Relaxed structures: In3Au4Sb3Bi2

In In3Au4Sb3Bi2, one Bi atom in 6 (next to 4 Au and 6 Sb) was replaced by Ge, Sn or Pb. All runs used one cell of 36 atoms, in which the atoms and the lattice relaxed.

In3Au4Sb3Bi2 (Cm), relaxed in PBEsol:
{"group": "Cm", "cell": {"a": 8.014, "b": 4.629, "c": 16.727, "beta": 99.13}, "sites": [["Au", "2a", 0.0052, 0.5, 0.5135], ["Au", "2a", 0.2476, 0.5, 0.2441], ["Au", "2a", 0.2531, 0, 0.7601], ["Au", "2a", 0.4957, 0.5, 0.9876], ["Bi", "2a", 0.1856, 0.5, 0.0578], ["Bi", "2a", 0.3124, 0.5, 0.4349], ["In", "2a", 0.0595, 0, 0.1796], ["In", "2a", 0.3105, 0, 0.9316], ["In", "2a", 0.4391, 0.5, 0.8181], ["Sb", "2a", 0.0662, 0.5, 0.6987], ["Sb", "2a", 0.1904, 0, 0.5695], ["Sb", "2a", 0.4346, 0, 0.3046]]}

Ge substituting for Bi (next to 4 Au and 6 Sb) in In3Au4Sb3Bi2 (Cm), 1 in 6, relaxed in PBEsol:
36
Lattice="0.0171 8.1542 0.0107 7.0874 4.0919 0.0215 -2.3997 -1.3854 -15.6954" pbc="T T T"
Bi 2.322 4.058 -14.755
Bi -0.027 8.126 -14.755
Bi 4.689 8.137 -14.664
In -0.029 2.706 -12.781
In 2.355 6.789 -12.767
In 4.714 10.858 -12.759
Au 2.341 4.069 -11.778
Au -0.008 8.138 -11.778
Au 4.711 8.15 -11.581
Sb -0.037 5.408 -10.79
Sb 4.703 5.446 -10.78
Sb 2.366 9.494 -10.78
Bi 2.356 4.079 -8.799
Bi 0.008 8.145 -8.799
Ge 4.72 8.155 -8.778
Au -0.151 5.342 -7.809
Au 4.72 5.6 -7.796
Au 2.508 9.431 -7.796
Sb 0.005 2.698 -6.834
Sb 4.707 2.737 -6.823
Sb 2.343 6.782 -6.823
Sb -0.002 5.429 -4.811
Sb 4.724 5.449 -4.801
Sb 2.379 9.511 -4.801
Au -0.001 2.711 -3.851
Au 4.715 2.726 -3.84
Au 2.359 6.791 -3.839
In -0.012 -0.004 -2.919
In 2.359 4.074 -2.908
In 4.722 8.156 -2.902
In 0.009 2.729 -1.043
In 2.361 6.793 -1.031
In 4.753 10.879 -1.021
Au 2.36 4.082 -0.127
Au 0.013 8.147 -0.127
Au 4.74 8.166 -0.127

Sn substituting for Bi (next to 4 Au and 6 Sb) in In3Au4Sb3Bi2 (Cm), 1 in 6, relaxed in PBEsol:
36
Lattice="0.0102 8.066 0.0043 7.0007 4.0419 0.0086 -2.3523 -1.3581 -16.1879" pbc="T T T"
Bi -0.023 -0.014 -15.248
Bi 2.313 4.023 -15.244
Bi 4.65 8.058 -15.19
In -0.023 2.69 -13.245
In 2.339 6.724 -13.24
In 4.665 10.737 -13.236
Au -0.016 -0.006 -12.23
Au 2.324 4.025 -12.226
Au 4.66 8.064 -12.085
Sb 2.305 1.344 -11.211
Sb 0.001 5.374 -11.212
Sb 4.653 5.361 -11.207
Bi 2.328 4.033 -9.135
Bi 0.003 8.059 -9.135
Sn 4.669 8.069 -9.106
Au -0.048 5.346 -7.937
Au 4.662 5.43 -7.941
Au 2.38 9.383 -7.941
Sb 0.004 2.675 -6.995
Sb 4.655 2.702 -6.991
Sb 2.321 6.713 -6.992
Sb 2.334 1.347 -4.909
Sb 0.006 5.377 -4.91
Sb 4.67 5.383 -4.904
Au 0.002 2.69 -3.915
Au 2.334 6.721 -3.912
Au 4.678 10.759 -3.906
In -0.005 0.001 -2.967
In 2.336 4.031 -2.963
In 4.665 8.067 -2.96
In 0.004 2.699 -1.093
In 2.332 6.72 -1.09
In 4.686 10.756 -1.084
Au 2.334 4.036 -0.171
Au 0.008 8.063 -0.171
Au 4.673 8.072 -0.169

Pb substituting for Bi (next to 4 Au and 6 Sb) in In3Au4Sb3Bi2 (Cm), 1 in 6, relaxed in PBEsol:
36
Lattice="0.0042 7.984 0.0023 6.9206 3.9956 0.0046 -2.3163 -1.3373 -16.6443" pbc="T T T"
Bi -0.013 -0.005 -15.676
Bi 2.298 3.985 -15.674
Bi 4.605 7.98 -15.678
In -0.002 2.661 -13.659
In 2.301 6.65 -13.659
In 4.616 10.645 -13.654
Au -0.004 0.007 -12.595
Au 2.312 3.986 -12.593
Au 4.606 7.98 -12.607
Sb 2.299 1.33 -11.57
Sb 0 5.321 -11.595
Sb 4.609 5.319 -11.567
Bi 2.275 4.001 -9.392
Bi -0.005 7.951 -9.392
Pb 4.635 7.997 -9.428
Au 2.273 1.342 -8.098
Au 4.607 5.29 -8.096
Au 0.024 5.335 -7.999
Sb -0.035 2.655 -7.17
Sb 2.348 6.676 -7.169
Sb 4.594 10.62 -7.165
Sb 2.302 1.335 -5.007
Sb 0.006 5.325 -4.998
Sb 4.616 5.319 -5.004
Au -0.002 2.667 -3.978
Au 2.31 6.655 -3.979
Au 4.621 10.642 -3.973
In -0.001 0.004 -3.023
In 2.311 3.99 -3.02
In 4.61 7.983 -3.02
In 0.002 2.663 -1.144
In 2.306 6.653 -1.144
In 4.62 10.647 -1.139
Au 0 0.001 -0.217
Au 2.309 3.993 -0.215
Au 4.612 7.984 -0.214
